Relaxed structures: KNbO3

Shear strain was applied to KNbO3 between [11-20] and [1-100]. The strain is the decrease of the right angle between them, in hundredths of a radian. Only the atoms relaxed in the strained cells.

KNbO3 (R3m), relaxed in optB86b-vdW (VASP):
{"group": "R3m", "cell": {"a": 5.723, "c": 7.03}, "sites": [["K", "3a", 0, 0, 0.0015], ["Nb", "3a", 0, 0, 0.491], ["O", "9b", 0.0003, 0.5001, 0.0159]]}

KNbO3 (R3m), relaxed in r2SCANh (VASP):
{"group": "R3m", "cell": {"a": 5.663, "c": 6.965}, "sites": [["K", "3a", 0, 0, 0.0009], ["Nb", "3a", 0, 0, 0.4884], ["O", "9b", 0.0026, 0.5013, 0.017]]}

KNbO3 (R3m), +1.5% shear strain between [11-20] and [1-100], relaxed in r2SCAN (our DFT code):
5
Lattice="-2.8278 1.6184 -2.3282 2.8524 1.661 -2.3282 -0.0246 -3.2795 -2.3282" pbc="T T T"
Nb -0.015 0 -3.41
O 1.415 -0.809 -2.45
O -1.407 -0.82 -2.445
O 0.013 1.629 -2.447
K 2.846 1.661 -2.332

KNbO3 (R3m), +1.5% shear strain between [11-20] and [1-100], relaxed in optB86b-vdW (VASP):
5
Lattice="-2.8492 1.6307 -2.3435 2.8739 1.6736 -2.3435 -0.0248 -3.3042 -2.3435" pbc="T T T"
Nb -0.017 0.001 -3.453
O -1.425 -0.832 -2.452
O 1.434 -0.819 -2.458
O 0.016 1.65 -2.454
K -0.007 0 -0.011

KNbO3 (R3m), +1.5% shear strain between [11-20] and [1-100], relaxed in r2SCAN+D3(BJ)-ATM (our DFT code):
5
Lattice="-2.8206 1.6143 -2.3214 2.8452 1.6568 -2.3214 -0.0245 -3.2711 -2.3214" pbc="T T T"
Nb -0.015 0.001 -3.407
O -1.406 -0.819 -2.435
O 1.413 -0.808 -2.44
O 0.014 1.626 -2.437
K -0.006 0 -0.007

KNbO3 (R3m), +1.5% shear strain between [11-20] and [1-100], relaxed in mBEEF (VASP):
5
Lattice="-2.8494 1.6308 -2.3573 2.8742 1.6737 -2.3573 -0.0248 -3.3045 -2.3573" pbc="T T T"
K -0.005 0 -7.058
Nb -0.01 0 -3.404
O -1.399 -0.813 -2.498
O 1.404 -0.805 -2.503
O 0.009 1.618 -2.5

KNbO3 (R3m), +1.5% shear strain between [11-20] and [1-100], relaxed in r2SCANh (VASP):
5
Lattice="-2.8191 1.6134 -2.3215 2.8436 1.6559 -2.3215 -0.0245 -3.2694 -2.3215" pbc="T T T"
Nb -0.015 0 -3.402
O -1.402 -0.816 -2.437
O 1.409 -0.806 -2.442
O 0.013 1.622 -2.439
K 2.837 1.656 -2.328

KNbO3 (R3m), +1.5% shear strain between [11-20] and [1-100], relaxed in BLYP (SIESTA):
5
Lattice="-2.8864 1.652 -2.3803 2.9115 1.6954 -2.3803 -0.0251 -3.3474 -2.3803" pbc="T T T"
K -0.005 -0.001 -7.131
Nb -0.012 0 -3.472
O -1.431 -0.833 -2.51
O 1.437 -0.822 -2.514
O 0.012 1.656 -2.512

KNbO3 (R3m), +3% shear strain between [11-20] and [1-100], relaxed in r2SCAN (our DFT code):
5
Lattice="-2.8155 1.5971 -2.3282 2.8647 1.6823 -2.3282 -0.0492 -3.2795 -2.3282" pbc="T T T"
Nb -0.029 0.001 -3.412
O 1.419 -0.803 -2.452
O -1.404 -0.825 -2.442
O 0.027 1.627 -2.446
K 2.852 1.682 -2.333

KNbO3 (R3m), +3% shear strain between [11-20] and [1-100], relaxed in PBEsol (our DFT code):
5
Lattice="-2.8044 1.5909 -2.3164 2.8534 1.6757 -2.3164 -0.049 -3.2666 -2.3164" pbc="T T T"
Nb -0.034 0.003 -3.411
O -1.402 -0.826 -2.422
O 1.42 -0.802 -2.434
O 0.03 1.625 -2.426
K 2.839 1.676 -2.325

KNbO3 (R3m), +3% shear strain between [11-20] and [1-100], relaxed in optB86b-vdW (VASP):
5
Lattice="-2.8368 1.6092 -2.3435 2.8863 1.695 -2.3435 -0.0496 -3.3042 -2.3435" pbc="T T T"
Nb -0.039 0.004 -3.458
O 1.441 -0.813 -2.459
O 0.034 1.646 -2.451
O -1.42 -0.838 -2.446
K 2.87 1.696 -2.357

KNbO3 (R3m), +3% shear strain between [11-20] and [1-100], relaxed in r2SCAN+D3(BJ)-ATM (our DFT code):
5
Lattice="-2.8084 1.5931 -2.3214 2.8574 1.6781 -2.3214 -0.0491 -3.2711 -2.3214" pbc="T T T"
Nb -0.032 0.002 -3.409
O -1.402 -0.825 -2.431
O 1.419 -0.802 -2.442
O 0.028 1.625 -2.435
K 2.844 1.678 -2.33

KNbO3 (R3m), +3% shear strain between [11-20] and [1-100], relaxed in mBEEF (VASP):
5
Lattice="-2.837 1.6093 -2.3573 2.8866 1.6952 -2.3573 -0.0496 -3.3045 -2.3573" pbc="T T T"
K -0.009 0 -7.059
Nb -0.019 0 -3.403
O -1.397 -0.816 -2.496
O 1.406 -0.801 -2.505
O 0.018 1.617 -2.5

KNbO3 (R3m), +3% shear strain between [11-20] and [1-100], relaxed in r2SCANh (VASP):
5
Lattice="-2.8068 1.5922 -2.3215 2.8559 1.6772 -2.3215 -0.049 -3.2694 -2.3215" pbc="T T T"
Nb -0.029 0.002 -3.404
O -1.398 -0.821 -2.434
O 1.414 -0.801 -2.443
O 0.026 1.62 -2.437
K 2.843 1.677 -2.329

KNbO3 (R3m), +3% shear strain between [11-20] and [1-100], relaxed in HSE06 (VASP):
5
Lattice="-2.8092 1.5936 -2.3251 2.8583 1.6786 -2.3251 -0.0491 -3.2721 -2.3251" pbc="T T T"
Nb -0.029 0.003 -3.399
O 1.41 -0.799 -2.451
O -1.393 -0.818 -2.443
O 0.025 1.615 -2.446
K 2.846 1.679 -2.328

KNbO3 (R3m), +3% shear strain between [11-20] and [1-100], relaxed in BLYP (SIESTA):
5
Lattice="-2.8738 1.6302 -2.3803 2.924 1.7172 -2.3803 -0.0502 -3.3474 -2.3803" pbc="T T T"
K 2.862 -1.631 -4.751
Nb -0.023 0.001 -3.473
O -1.428 -0.838 -2.508
O 1.44 -0.816 -2.516
O 0.024 1.654 -2.511

KNbO3 (R3m), +4.5% shear strain between [11-20] and [1-100], relaxed in r2SCAN (our DFT code):
5
Lattice="-2.8032 1.5758 -2.3282 2.877 1.7036 -2.3282 -0.0738 -3.2795 -2.3282" pbc="T T T"
Nb -0.047 0.004 -3.417
O 1.425 -0.797 -2.452
O -1.4 -0.83 -2.438
O 0.042 1.623 -2.443
K 2.857 1.704 -2.335

KNbO3 (R3m), +4.5% shear strain between [11-20] and [1-100], relaxed in PBEsol (our DFT code):
5
Lattice="-2.7922 1.5696 -2.3164 2.8657 1.6969 -2.3164 -0.0735 -3.2666 -2.3164" pbc="T T T"
Nb -0.054 0.007 -3.418
O -1.397 -0.832 -2.418
O 1.428 -0.796 -2.434
O 0.048 1.621 -2.421
K 2.842 1.698 -2.328

KNbO3 (R3m), +4.5% shear strain between [11-20] and [1-100], relaxed in optB86b-vdW (VASP):
5
Lattice="-2.8244 1.5877 -2.3435 2.8987 1.7165 -2.3435 -0.0743 -3.3042 -2.3435" pbc="T T T"
Nb -0.056 0.006 -3.462
O 1.446 -0.806 -2.462
O -1.417 -0.844 -2.442
O 0.05 1.643 -2.447
K 2.875 1.717 -2.358

KNbO3 (R3m), +4.5% shear strain between [11-20] and [1-100], relaxed in r2SCAN+D3(BJ)-ATM (our DFT code):
5
Lattice="-2.7961 1.5718 -2.3214 2.8697 1.6993 -2.3214 -0.0736 -3.2711 -2.3214" pbc="T T T"
Nb -0.049 0.005 -3.414
O -1.398 -0.83 -2.428
O 1.425 -0.796 -2.443
O 0.044 1.621 -2.432
K 2.849 1.7 -2.332

KNbO3 (R3m), +4.5% shear strain between [11-20] and [1-100], relaxed in mBEEF (VASP):
5
Lattice="-2.8246 1.5879 -2.3573 2.899 1.7167 -2.3573 -0.0744 -3.3045 -2.3573" pbc="T T T"
K 2.811 -1.588 -4.702
Nb -0.027 0.001 -3.404
O -1.395 -0.82 -2.493
O 1.409 -0.796 -2.507
O 0.027 1.615 -2.499

KNbO3 (R3m), +4.5% shear strain between [11-20] and [1-100], relaxed in r2SCANh (VASP):
5
Lattice="-2.7946 1.571 -2.3215 2.8681 1.6984 -2.3215 -0.0736 -3.2694 -2.3215" pbc="T T T"
Nb -0.045 0.004 -3.407
O -1.395 -0.826 -2.431
O 1.419 -0.795 -2.445
O 0.04 1.616 -2.434
K 2.849 1.699 -2.33

KNbO3 (R3m), +4.5% shear strain between [11-20] and [1-100], relaxed in HSE06 (VASP):
5
Lattice="-2.7969 1.5723 -2.3251 2.8706 1.6998 -2.3251 -0.0736 -3.2721 -2.3251" pbc="T T T"
Nb -0.042 0.003 -3.401
O 1.415 -0.793 -2.453
O -1.391 -0.823 -2.44
O 0.037 1.612 -2.444
K 2.852 1.7 -2.329

KNbO3 (R3m), +4.5% shear strain between [11-20] and [1-100], relaxed in BLYP (SIESTA):
5
Lattice="-2.8613 1.6085 -2.3803 2.9366 1.7389 -2.3803 -0.0753 -3.3474 -2.3803" pbc="T T T"
K 2.843 -1.61 -4.753
Nb -0.036 0.002 -3.474
O -1.426 -0.842 -2.505
O 1.444 -0.81 -2.517
O 0.036 1.652 -2.509
